La2YF3Br6 (C2/m)

This crystal was built from YFBr2 (Immm) by replacing 66.7% of the Y by Lu in an ordered pattern, then replacing Lu by La.

Method
Our DFT code relaxed the cell in r2SCAN+D3(BJ), with our DFT code's soft PAW datasets, plane waves to 500 eV, Gaussian smearing of 0.02 eV. A copy was also relaxed with the hybrid HSE06+D3(BJ) (our DFT code).

Computing times, on virtual CPUs of a shared AMD EPYC server
Method | k-points | One run
r2SCAN+D3(BJ) (our DFT code) | 5×5×3 | 78 s on 1 CPU
r2SCAN+D3(BJ)-ATM (our DFT code) | 5×5×3 | 53 s on 1 CPU
DD-r2SCANH (our DFT code) | 3×3×2 | 77 s on 2 CPUs
HSE06+D3(BJ) (our DFT code) | 3×3×2 | 83 s on 1 CPU
One run is the wall time to compute the 12-atom cell from scratch, at fixed geometry with those k-points, plus any analysis of its bands, orbitals and charges, which differs between methods. One run of DD-r2SCANH (our DFT code) leaves out the run for its permittivity. Semilocal runs correct the energies, forces and stresses of HSE06+D3(BJ) (our DFT code) for a coarse k-mesh, and a single run's time leaves them out.

The formation energy's elemental references include the Br2 molecule. HSE06+D3(BJ) (our DFT code): In tests on layered crystals, this functional made a layer's own lattice about 1% too small, and put the layers about 3% too close. The HSE06+D3(BJ) k-mesh is coarse, which can put its gap about 0.05 eV off.

Properties
Method | Band gap (eV) | Formation energy (eV/atom) | Volume per atom (Å³) | Bulk modulus (GPa)
r2SCAN+D3(BJ) | 4.11 | −3.061 | 30.45 | n/a
HSE06+D3(BJ) | 4.65 | −2.997 | 29.09 | 24

In r2SCAN+D3(BJ) the valence edge is mainly Br p; the conduction edge is mainly La d and Y d. The hybrid DD-r2SCANH in our DFT code disagrees on the band gap, giving 6.29 eV. LDA in the program GPAW has no result, as it didn't converge within the allowed steps.

Stability
At 0 K, r2SCAN+D3(BJ) finds no imaginary vibration at the zone centre, though the machine-learned potential PET-MAD-S 1.6+D3(BJ) finds it unstable, with imaginary vibration in a supercell of 48 atoms (down to 29i cm⁻¹).

Structure
The crystal is monoclinic (C2/m). Its primitive cell in extended XYZ format, in Å:
12
Lattice="-1.7793 0 -6.0475 0.8897 -6.139 3.0237 -9.8853 0 -0.1452" pbc="T T T"
F -2.947 0 -4.008
F -4.829 0 -0.121
F -8.831 0 -2.137
Br -2.037 -1.908 -1.16
Br -5.74 -1.908 -2.969
Br -9.721 -1.93 -5.161
Br -1.147 -4.231 1.864
Br -4.85 -4.231 0.055
Br -8.831 -4.209 -2.137
La -1.85 0 -6.036
La -7.706 0 -4.14
Y -3.888 0 -2.064